Relaxed structures: AgPd3Zn4

Hydrostatic pressure was applied to AgPd3Zn4. The atoms and the lattice relaxed at each pressure.

AgPd3Zn4 (R-3m), at 2 GPa, relaxed in PBEsol (Quantum ESPRESSO):
{"group": "R-3m", "cell": {"a": 5.649, "c": 12.3}, "sites": [["Ag", "3a", 0, 0, 0], ["Pd", "9e", 0, 0.5, 0], ["Zn", "3b", 0, 0, 0.5], ["Zn", "9d", 0, 0.5, 0.5]]}

AgPd3Zn4 (R-3m), at 4 GPa, relaxed in PBEsol (Quantum ESPRESSO):
{"group": "R-3m", "cell": {"a": 5.621, "c": 12.272}, "sites": [["Ag", "3a", 0, 0, 0], ["Pd", "9e", 0, 0.5, 0], ["Zn", "3b", 0, 0, 0.5], ["Zn", "9d", 0, 0.5, 0.5]]}

AgPd3Zn4 (R-3m), at 6 GPa, relaxed in PBEsol (Quantum ESPRESSO):
{"group": "R-3m", "cell": {"a": 5.595, "c": 12.245}, "sites": [["Ag", "3a", 0, 0, 0], ["Pd", "9e", 0, 0.5, 0], ["Zn", "3b", 0, 0, 0.5], ["Zn", "9d", 0, 0.5, 0.5]]}
